Crystal record: Zr2NbSe3Te3 (P3m1)

This crystal was derived from Hf2TaSe3Te3 (P3m1; itself made from HfSe2 by substitution) by replacing Ta by Nb, then replacing Hf by Zr.

The geometry is from r2SCAN+rVV10 (VASP, 450 eV cutoff) under symmetry constraints. Single-point runs followed with the hybrid HSE06 (VASP). Values from rev-vdW-DF2 (VASP) follow a separate relaxation.

Computing times, on virtual CPUs of a shared Intel Xeon server
Method | k-points | One run
r2SCAN+rVV10 (VASP) | 10×10×2 | 4.8 min on 16 CPUs
rev-vdW-DF2 (VASP) | 10×10×2 | 2.6 min on 12 CPUs
v2-sregTM (VASP) | 10×10×2 | 3.7 min on 2 CPUs
HSE06 (VASP) | 10×10×2 | 22 min on 16 CPUs
One run is the wall time to compute the 9-atom cell from scratch, at fixed geometry with those k-points, plus any analysis of its bands, orbitals and charges, which differs between methods. HSE06 (VASP) takes its exact exchange from every second k-point along each axis.

HSE06 tends to make a metal's bands too wide and its moments too large, so a GGA is often nearer to measurement. The density of states is a broadened average over interpolated bands, and can be 20% or more from the value at the Fermi level itself.

The crystal is trigonal (P3m1). Its primitive cell in extended XYZ format, in Å:
9
Lattice="-1.8874 -3.2692 0 3.7749 0 0 0 0 19.5994" pbc="T T T"
Se 0 -2.179 4.964
Se 0 -2.179 11.439
Se 1.887 -1.09 14.603
Te 1.887 -1.09 1.891
Te 1.887 -1.09 8.272
Te 0 -2.179 17.74
Zr 0 0 0.013
Zr 0 0 13.022
Nb 0 0 6.453

Property | Method and value
Formation energy (eV/atom) | r2SCAN+rVV10 gives −1.085, rev-vdW-DF2 gives −0.938
Volume per atom (Å³) | r2SCAN+rVV10 gives 26.87, rev-vdW-DF2 gives 26.05
Density of states at E_F (states/eV per atom) | r2SCAN+rVV10 gives 0.45, HSE06 gives 0.35, rev-vdW-DF2 gives 0.51

It has no band gap in r2SCAN+rVV10, and the states at the Fermi level are mainly Nb d and Zr d. It has none in HSE06 either.